Relaxed structures: Ga5AlP2As4

In Ga5AlP2As4, every Al atom was replaced by In or Sb. Each began in the structure of Ga5AlP2As4, and the atoms and the lattice relaxed within its symmetry.

Ga5SbP2As4 (R3), held on the lattice of Ga5AlP2As4, relaxed in PBEsol (VASP):
{"group": "R3", "cell": {"a": 6.822, "c": 19.481}, "sites": [["As", "3a", 0, 0, 0.0344], ["As", "9b", 0.0059, 0.631, 0.8796], ["Ga", "3a", 0, 0, 0.1577], ["Ga", "3a", 0, 0, 0.4985], ["Ga", "9b", 0.0062, 0.6539, 0.0032], ["P", "3a", 0, 0, 0.379], ["P", "3a", 0, 0, 0.6995], ["Sb", "3a", 0, 0, 0.8346]]}
